Relaxed structures: TiAl3

In TiAl3, every Ti atom was replaced by Co, Nb or W. Each began in the structure of TiAl3, and the atoms and the lattice relaxed within its symmetry.

TiAl3 (P4/mmm), relaxed in AM05 (VASP):
{"group": "P4/mmm", "cell": {"a": 2.772, "c": 8.359}, "sites": [["Al", "1a", 0, 0, 0], ["Al", "2h", 0.5, 0.5, 0.2579], ["Ti", "1b", 0, 0, 0.5]]}

TiAl3 (P4/mmm), relaxed in BEEF-vdW (VASP):
{"group": "P4/mmm", "cell": {"a": 2.789, "c": 8.405}, "sites": [["Al", "1a", 0, 0, 0], ["Al", "2h", 0.5, 0.5, 0.2568], ["Ti", "1b", 0, 0, 0.5]]}

TiAl3 (P4/mmm), relaxed in HSE06 (our DFT code):
{"group": "P4/mmm", "cell": {"a": 2.79, "c": 8.385}, "sites": [["Al", "1a", 0, 0, 0], ["Al", "2h", 0.5, 0.5, 0.26], ["Ti", "1b", 0, 0, 0.5]]}

TiAl3 (P4/mmm), relaxed in HISS (our DFT code):
{"group": "P4/mmm", "cell": {"a": 2.782, "c": 8.367}, "sites": [["Al", "1a", 0, 0, 0], ["Al", "2h", 0.5, 0.5, 0.2598], ["Ti", "1b", 0, 0, 0.5]]}

CoAl3 (P4/mmm), relaxed in AM05 (VASP):
{"group": "P4/mmm", "cell": {"a": 2.732, "c": 7.396}, "sites": [["Al", "1a", 0, 0, 0], ["Al", "2h", 0.5, 0.5, 0.2959], ["Co", "1b", 0, 0, 0.5]]}

CoAl3 (P4/mmm), relaxed in BEEF-vdW (VASP):
{"group": "P4/mmm", "cell": {"a": 2.756, "c": 7.432}, "sites": [["Al", "1a", 0, 0, 0], ["Al", "2h", 0.5, 0.5, 0.2933], ["Co", "1b", 0, 0, 0.5]]}

CoAl3 (P4/mmm), relaxed in HSE06 (our DFT code):
{"group": "P4/mmm", "cell": {"a": 2.725, "c": 7.505}, "sites": [["Al", "1a", 0, 0, 0], ["Al", "2h", 0.5, 0.5, 0.3019], ["Co", "1b", 0, 0, 0.5]]}

CoAl3 (P4/mmm), relaxed in HISS (our DFT code):
{"group": "P4/mmm", "cell": {"a": 2.721, "c": 7.445}, "sites": [["Al", "1a", 0, 0, 0], ["Al", "2h", 0.5, 0.5, 0.3032], ["Co", "1b", 0, 0, 0.5]]}

NbAl3 (P4/mmm), relaxed in AM05 (VASP):
{"group": "P4/mmm", "cell": {"a": 2.784, "c": 8.457}, "sites": [["Al", "1a", 0, 0, 0], ["Al", "2h", 0.5, 0.5, 0.2522], ["Nb", "1b", 0, 0, 0.5]]}

NbAl3 (P4/mmm), relaxed in BEEF-vdW (VASP):
{"group": "P4/mmm", "cell": {"a": 2.8, "c": 8.509}, "sites": [["Al", "1a", 0, 0, 0], ["Al", "2h", 0.5, 0.5, 0.2514], ["Nb", "1b", 0, 0, 0.5]]}

NbAl3 (P4/mmm), relaxed in HISS (our DFT code):
{"group": "P4/mmm", "cell": {"a": 2.779, "c": 8.564}, "sites": [["Al", "1a", 0, 0, 0], ["Al", "2h", 0.5, 0.5, 0.2557], ["Nb", "1b", 0, 0, 0.5]]}

WAl3 (P4/mmm), unstable to distortion according to a learned potential, relaxed in AM05 (VASP):
{"group": "P4/mmm", "cell": {"a": 2.736, "c": 8.247}, "sites": [["Al", "1a", 0, 0, 0], ["Al", "2h", 0.5, 0.5, 0.2557], ["W", "1b", 0, 0, 0.5]]}

WAl3 (P4/mmm), unstable to distortion according to a learned potential, relaxed in BEEF-vdW (VASP):
{"group": "P4/mmm", "cell": {"a": 2.763, "c": 8.291}, "sites": [["Al", "1a", 0, 0, 0], ["Al", "2h", 0.5, 0.5, 0.2542], ["W", "1b", 0, 0, 0.5]]}

WAl3 (P4/mmm), unstable to distortion according to a learned potential, relaxed in HSE06 (our DFT code):
{"group": "P4/mmm", "cell": {"a": 2.751, "c": 8.285}, "sites": [["Al", "1a", 0, 0, 0], ["Al", "2h", 0.5, 0.5, 0.2573], ["W", "1b", 0, 0, 0.5]]}

WAl3 (P4/mmm), unstable to distortion according to a learned potential, relaxed in HISS (our DFT code):
{"group": "P4/mmm", "cell": {"a": 2.743, "c": 8.256}, "sites": [["Al", "1a", 0, 0, 0], ["Al", "2h", 0.5, 0.5, 0.257], ["W", "1b", 0, 0, 0.5]]}

CoAl3 (P4/mmm), held on the lattice of TiAl3, relaxed in r2SCAN (our DFT code):
{"group": "P4/mmm", "cell": {"a": 2.782, "c": 8.342}, "sites": [["Al", "1a", 0, 0, 0], ["Al", "2h", 0.5, 0.5, 0.3145], ["Co", "1b", 0, 0, 0.5]]}

CoAl3 (P4/mmm), held on the lattice of TiAl3, relaxed in PBEsol (our DFT code):
{"group": "P4/mmm", "cell": {"a": 2.774, "c": 8.375}, "sites": [["Al", "1a", 0, 0, 0], ["Al", "2h", 0.5, 0.5, 0.3157], ["Co", "1b", 0, 0, 0.5]]}

CoAl3 (P4/mmm), held on the lattice of TiAl3, relaxed in AM05 (VASP):
{"group": "P4/mmm", "cell": {"a": 2.772, "c": 8.359}, "sites": [["Al", "1a", 0, 0, 0], ["Al", "2h", 0.5, 0.5, 0.3141], ["Co", "1b", 0, 0, 0.5]]}

CoAl3 (P4/mmm), held on the lattice of TiAl3, relaxed in BEEF-vdW (VASP):
{"group": "P4/mmm", "cell": {"a": 2.789, "c": 8.405}, "sites": [["Al", "1a", 0, 0, 0], ["Al", "2h", 0.5, 0.5, 0.3111], ["Co", "1b", 0, 0, 0.5]]}

CoAl3 (P4/mmm), held on the lattice of TiAl3, relaxed in HSE06 (our DFT code):
{"group": "P4/mmm", "cell": {"a": 2.789, "c": 8.396}, "sites": [["Al", "1a", 0, 0, 0], ["Al", "2h", 0.5, 0.5, 0.3193], ["Co", "1b", 0, 0, 0.5]]}

CoAl3 (P4/mmm), held on the lattice of TiAl3, relaxed in HISS (our DFT code):
{"group": "P4/mmm", "cell": {"a": 2.783, "c": 8.37}, "sites": [["Al", "1a", 0, 0, 0], ["Al", "2h", 0.5, 0.5, 0.3213], ["Co", "1b", 0, 0, 0.5]]}
